Crystal record: Ce4TeSe3F4 (I4mm)

This crystal was derived from CeSF (P4/nmm) by replacing S by Te, then replacing 75% of the Te by Se in an ordered pattern.

Method
We optimised the atoms and lattice with plane-wave PBEsol in VASP, keeping the symmetry. For comparison we relaxed it with the machine-learned potential SevenNet-0.

Computing times, on virtual CPUs of a shared Intel Xeon server
Method | k-points | One run
PBEsol (VASP) | 6×6×6 | 8.3 min on 16 CPUs
SevenNet-0 | n/a | under 1 s on 1 CPU
One run is the wall time to compute the 12-atom cell from scratch, at fixed geometry with those k-points, plus any analysis of its bands, orbitals and charges, which differs between methods.

The density of states is a broadened average over interpolated bands, and can be 20% or more from the value at the Fermi level itself. Bulk Ce4TeSe3F4 was computed with parallel spins. At its relaxed geometry under PBEsol, one antiparallel start ends within 15 meV per magnetic atom, so the true order is left open.

Properties
Formation energy (eV/atom): PBEsol gives −2.671, SevenNet-0 gives −2.685
Spin moment per atom (μB): PBEsol gives 0.32
Volume per atom (Å³): PBEsol gives 19.70, SevenNet-0 gives 20.91
Bulk modulus (GPa): SevenNet-0 gives 58
Density of states within 0.4 eV of E_F (states/eV per atom): PBEsol gives 2.34

It has no band gap in PBEsol, and the states at the Fermi level are mainly Ce f.

Stability
At 0 K, SevenNet-0 finds no imaginary vibration in a supercell of 48 atoms. Its PBEsol energy of mixing from CeTeF and CeSeF in the P4/nmm structure is +22 meV/atom.

Structure
data_Ce4TeSe3F4
_symmetry_space_group_name_H-M 'I4mm'
_symmetry_Int_Tables_number 107
_cell_length_a 5.698
_cell_length_b 5.698
_cell_length_c 14.561
_cell_angle_alpha 90
_cell_angle_beta 90
_cell_angle_gamma 90
loop_
_atom_site_label
_atom_site_fract_x
_atom_site_fract_y
_atom_site_fract_z
F1 0.2537 0.2537 0.2493
Se1 0 0.5 0.0738
Se2 0 0 0.4223
Te1 0 0 0.9366
Ce1 0 0.5 0.3561
Ce2 0 0 0.6341
Ce3 0 0 0.1502